Relaxed structures: ZnSiN2

Biaxial strain was applied to ZnSiN2 in the (0001) plane. Positive strain is tensile. Indices refer to the conventional cell of the ordered crystal (P3m1). The atoms and the rest of the lattice relaxed, so that the only stress is the imposed one.

ZnSiN2 (P3m1), +0.75% biaxial strain in the (0001) plane, relaxed in PBE (VASP):
{"group": "P3m1", "cell": {"a": 3.096, "c": 5.255}, "sites": [["N", "1a", 0, 0, 0.838], ["N", "1c", "2/3", "1/3", 0.3975], ["Si", "1a", 0, 0, 0.5219], ["Zn", "1c", "2/3", "1/3", 0.9926]]}

ZnSiN2 (P3m1), +1.5% biaxial strain in the (0001) plane, relaxed in PBE (VASP):
{"group": "P3m1", "cell": {"a": 3.119, "c": 5.238}, "sites": [["N", "1a", 0, 0, 0.8392], ["N", "1c", "2/3", "1/3", 0.3979], ["Si", "1a", 0, 0, 0.5217], ["Zn", "1c", "2/3", "1/3", 0.9912]]}

ZnSiN2 (P3m1), +2.25% biaxial strain in the (0001) plane, relaxed in PBE (VASP):
{"group": "P3m1", "cell": {"a": 3.142, "c": 5.222}, "sites": [["N", "1a", 0, 0, 0.8404], ["N", "1c", "2/3", "1/3", 0.3982], ["Si", "1a", 0, 0, 0.5215], ["Zn", "1c", "2/3", "1/3", 0.9899]]}

ZnSiN2 (P3m1), +2.25% biaxial strain in the (0001) plane, other dimensions held, relaxed in PBE (VASP):
{"group": "P3m1", "cell": {"a": 3.142, "c": 5.271}, "sites": [["N", "1a", 0, 0, 0.8392], ["N", "1c", "2/3", "1/3", 0.3989], ["Si", "1a", 0, 0, 0.5225], ["Zn", "1c", "2/3", "1/3", 0.9894]]}
